Relaxed structures: MgHgSe2

In MgHgSe2, one Hg atom in 8 (site 1 of 2) was replaced by Li, Zn or Sb. All runs used one cell of 32 atoms, in which the atoms and the lattice relaxed.

MgHgSe2 (P1), relaxed in r2SCAN:
32
Lattice="-6.2247 0.0829 7.929 7.6916 -6.7268 0.0348 2.255 6.704 7.9246" pbc="T T T"
Se 1.978 -1.67 0.541
Se 7.772 -5.099 2.106
Mg 5.753 -3.5 2.342
Hg 0.47 0.108 4.124
Hg 4.513 0.082 4.131
Se 1.854 -2.065 4.507
Se 5.896 -2.091 4.514
Hg 0.153 -3.01 6.287
Hg 4.196 -3.036 6.294
Hg 0.547 3.664 6.267
Se 3.551 -5.525 6.501
Se 3.945 1.149 6.482
Se -0.098 1.175 6.474
Mg 1.849 0.041 7.921
Mg 5.892 0.014 7.929
Mg -2.194 0.067 7.914
Se -0.204 -1.613 8.478
Se 3.839 -1.64 8.486
Se 0.19 5.061 8.458
Se 5.984 1.632 10.024
Se -2.102 1.684 10.008
Se 1.941 1.658 10.016
Mg 3.571 -3.444 10.278
Mg 3.965 3.23 10.259
Mg -0.077 3.257 10.251
Hg 2.331 0.138 12.068
Hg 6.374 0.112 12.076
Se 0.066 4.665 12.424
Se 3.714 -2.035 12.451
Hg -1.635 3.721 14.204
Se 1.763 1.205 14.418
Mg 3.71 0.071 15.866

Li substituting for Hg (site 1 of 2) in MgHgSe2 (P1), 1 in 8, relaxed in r2SCAN:
32
Lattice="-6.0814 0.1995 7.8984 7.6586 -6.7804 0.0517 2.2134 6.7001 7.9997" pbc="T T T"
Mg 0.055 -0.03 0.036
Se 1.96 -1.77 0.411
Se 7.718 -5.186 2.161
Mg 5.757 -3.54 2.408
Hg 0.233 -0.056 4.106
Hg 4.358 0.148 4.376
Se 1.933 -2.037 4.525
Se 5.908 -2.036 4.515
Hg 0.202 -2.978 6.339
Hg 4.212 -2.987 6.316
Hg 0.457 3.672 6.303
Se 3.665 -5.491 6.502
Se -0.043 1.16 6.475
Se 3.98 1.372 6.598
Mg 1.996 0.14 7.898
Mg -2.121 0.088 7.972
Mg 5.849 0.086 7.979
Se 3.873 -1.643 8.528
Se -0.066 -1.548 8.49
Se 0.142 5.078 8.473
Se 5.953 1.607 10.134
Se -1.991 1.7 10.052
Se 1.992 1.682 10.061
Mg -3.972 3.313 10.275
Mg 0.002 3.299 10.322
Mg 3.993 3.289 10.321
Hg 2.414 0.127 12.062
Hg 6.358 0.052 12.159
Se 0.202 4.745 12.448
Se -3.832 4.755 12.432
Li -1.768 4.031 14.058
Se 1.918 1.211 14.446

Li substituting for Hg (site 1 of 2) in MgHgSe2 (P1), 1 in 8, relaxed in PBEsol:
32
Lattice="-6.0096 0.286 7.8584 7.6484 -6.7934 0.0392 2.1437 6.6524 8.0002" pbc="T T T"
Se 1.999 -1.815 0.386
Se 7.752 -5.226 2.128
Mg 5.807 -3.583 2.431
Hg 0.072 -0.018 4.113
Hg 4.143 0.067 4.394
Se 5.935 -2.022 4.51
Se 1.993 -1.937 4.498
Hg 4.062 -2.942 6.24
Hg 0.132 -2.857 6.265
Hg 0.314 3.714 6.279
Se 3.755 -5.47 6.468
Se 0.016 1.184 6.459
Se 4.006 1.381 6.579
Mg -2.029 0.128 7.936
Mg 2.049 0.147 7.859
Mg 5.849 0.076 7.943
Mg -5.885 0.234 7.884
Se 3.903 -1.636 8.471
Se 0.003 -1.499 8.457
Se 0.133 5.083 8.463
Se -1.937 1.701 10.031
Se 2.026 1.662 10.019
Se 5.939 1.514 10.147
Mg 4.033 3.245 10.345
Mg 0.062 3.279 10.29
Mg -3.869 3.365 10.256
Hg 2.167 0.134 12.065
Hg 6.062 -0.088 12.173
Se 3.837 -1.915 12.405
Se 0.226 4.758 12.409
Li -1.803 4.104 13.985
Se 1.977 1.266 14.422

Zn substituting for Hg (site 1 of 2) in MgHgSe2 (P1), 1 in 8, relaxed in r2SCAN:
32
Lattice="-6.3311 0.0408 7.9377 7.6203 -6.6425 -0.0904 2.202 6.7328 7.823" pbc="T T T"
Se 1.97 -1.758 0.303
Se 7.771 -4.95 1.904
Mg 5.741 -3.394 2.262
Hg 0.546 0.158 4.005
Hg 4.468 0.266 4.15
Se 1.698 -2.101 4.423
Se 5.784 -1.981 4.432
Hg 4.027 -2.972 6.146
Hg -0.079 -2.979 6.202
Se 3.369 -5.449 6.327
Se -0.238 1.146 6.339
Hg 0.3 3.661 6.336
Se 3.829 1.413 6.398
Mg -2.315 -0.003 7.813
Mg 1.756 0.111 7.776
Mg 5.796 0.159 7.762
Mg -6.303 0.045 7.911
Se 3.769 -1.516 8.325
Se -0.272 -1.581 8.403
Se 0.164 5.105 8.487
Se -2.164 1.646 9.886
Se 1.878 1.673 9.905
Se 5.946 1.737 9.867
Mg 3.878 3.287 10.026
Mg 3.486 -3.368 10.064
Mg -0.164 3.234 10.207
Hg 6.325 0.145 11.853
Hg 2.305 0.155 11.947
Se -4.175 4.486 12.464
Se -0.294 4.473 12.482
Zn -2.173 3.829 13.935
Se 1.556 1.233 14.232

Zn substituting for Hg (site 1 of 2) in MgHgSe2 (P1), 1 in 8, relaxed in PBEsol:
32
Lattice="-6.3404 0.0218 7.8963 7.5634 -6.5803 -0.1287 2.1888 6.7196 7.7531" pbc="T T T"
Se 1.983 -1.739 0.291
Se 7.729 -4.912 1.841
Mg 5.698 -3.367 2.218
Hg 0.542 0.185 4.005
Hg 4.444 0.303 4.111
Se 1.661 -2.09 4.404
Se 5.731 -1.948 4.388
Hg 3.92 -2.908 6.048
Hg -0.174 -2.932 6.12
Se 3.289 -5.387 6.266
Se -0.279 1.166 6.296
Se 3.775 1.435 6.336
Hg 0.263 3.676 6.251
Mg 5.749 0.169 7.646
Mg -2.331 -0.022 7.737
Mg 1.723 0.112 7.679
Se 3.737 -1.482 8.233
Se -0.284 -1.564 8.33
Se 0.177 5.094 8.41
Se 5.905 1.741 9.75
Se -2.173 1.62 9.802
Se 1.854 1.667 9.802
Mg 3.841 3.286 9.933
Mg 3.42 -3.34 9.955
Mg -0.187 3.218 10.112
Hg 6.24 0.2 11.765
Hg 2.246 0.191 11.86
Se -4.2 4.46 12.388
Se -0.338 4.455 12.389
Zn -2.214 3.819 13.828
Se 1.476 1.268 14.108
Mg -4.12 6.728 15.604

Sb substituting for Hg (site 1 of 2) in MgHgSe2 (P1), 1 in 8, relaxed in r2SCAN:
32
Lattice="-6.4283 0.0639 8.1169 7.8153 -6.8593 -0.048 1.9992 6.6004 7.8435" pbc="T T T"
Se 1.968 -1.892 0.527
Se 8.103 -5.198 1.91
Mg 6.06 -3.621 2.166
Hg 3.893 -0.326 3.891
Hg -0.147 0.262 4.063
Se 6.095 -2.153 4.313
Se 1.933 -2.108 4.59
Hg -0.251 -2.986 6.137
Hg -0.021 3.623 6.156
Hg 3.365 -3.248 6.55
Se 3.734 0.935 6.537
Se -0.17 1.072 6.549
Se 3.555 -5.812 6.599
Mg 5.832 -0.11 7.887
Mg 1.707 -0.123 8.05
Mg -2.228 0.093 8.058
Se 0.003 5.05 8.352
Se -0.37 -1.726 8.504
Se 3.763 -1.763 8.637
Se 5.982 1.419 10.018
Se 1.882 1.49 10.1
Mg -0.034 3.209 10.102
Se -2.096 1.659 10.153
Mg 3.982 2.967 10.334
Mg -4.07 3.229 10.483
Hg 5.836 -0.327 12.017
Hg 1.149 0.026 12.095
Se 0.141 4.833 12.108
Se -4.017 4.447 12.829
Sb -2.024 3.441 14.25
Se 1.423 1.067 14.499
Mg 3.436 -0.193 15.783

Sb substituting for Hg (site 1 of 2) in MgHgSe2 (P1), 1 in 8, relaxed in PBEsol:
32
Lattice="-6.3584 0.0621 7.9927 7.7684 -6.7905 -0.0162 2.0458 6.5652 7.7765" pbc="T T T"
Se 1.996 -1.849 0.472
Se 8.076 -5.164 1.916
Mg 6.034 -3.61 2.213
Hg 3.957 -0.286 3.978
Hg -0.063 0.236 4.039
Se 6.063 -2.102 4.342
Se 1.912 -2.015 4.521
Hg -0.254 -2.93 6.078
Hg 0.059 3.614 6.124
Hg 3.374 -3.169 6.438
Se 3.566 -5.714 6.514
Se 3.75 0.952 6.484
Se -0.148 1.074 6.496
Mg 5.854 -0.097 7.802
Mg 1.728 -0.136 7.95
Mg -2.215 0.065 7.954
Se 0.077 5.034 8.305
Se -0.327 -1.711 8.431
Se 3.803 -1.721 8.53
Se 6.004 1.412 9.935
Se 1.951 1.471 9.988
Mg 0.017 3.155 10.019
Se -2.044 1.604 10.07
Mg 4.026 2.983 10.226
Mg -4.006 3.206 10.341
Hg 5.807 -0.332 11.898
Hg 1.25 0.019 11.98
Se 0.21 4.82 12.003
Se -3.973 4.489 12.653
Sb -1.916 3.455 13.991
Se 1.498 1.096 14.348
Mg 3.517 -0.163 15.587
